Relaxed structures: TaSnSe4

Sheets with different numbers of (100) layers were taken from layered TaSnSe4, stacked as in the bulk. Indices refer to the conventional cell of the ordered crystal (P2/m). On the hexagonal axes of the simpler crystal in which Sn and Ta aren't told apart, (100) is of the type {0001}. Each sheet stands free in vacuum, and its atoms and in-plane lattice relaxed.

TaSnSe4 (P2/m), relaxed in vdW-DF-C09 (SIESTA):
{"group": "P2/m", "cell": {"a": 5.956, "b": 3.67, "c": 6.832, "beta": 91.43}, "sites": [["Se", "2m", 0.2592, 0, 0.351], ["Se", "2n", 0.2657, 0.5, 0.8057], ["Sn", "1a", 0, 0, 0], ["Ta", "1f", 0, 0.5, 0.5]]}

A sheet of TaSnSe4 (P2/m), 1 layer, relaxed in vdW-DF-C09 (SIESTA):
6
Lattice="6.7674 0 0 0 3.6758 0 0 0 16.1398" pbc="T T F"
Se 2.338 0 6.518
Se 5.43 1.838 6.486
Sn 0 0 8.07
Ta 3.384 1.838 8.07
Se 4.43 0 9.622
Se 1.337 1.838 9.654

A sheet of TaSnSe4 (P2/m), 2 layers, relaxed in vdW-DF-C09 (SIESTA):
12
Lattice="6.7894 0 0 0 3.6779 0 0 0 22.0426" pbc="T T F"
Se 5.397 1.839 6.435
Se 2.397 0 6.502
Sn 0.009 0 7.903
Ta 3.367 1.839 8.147
Se 4.487 0 9.596
Se 1.301 1.839 9.598
Se 2.433 0 12.446
Se 5.619 1.839 12.444
Ta 3.554 1.839 13.895
Sn 0.122 0 14.139
Se 4.523 0 15.541
Se 1.524 1.839 15.607
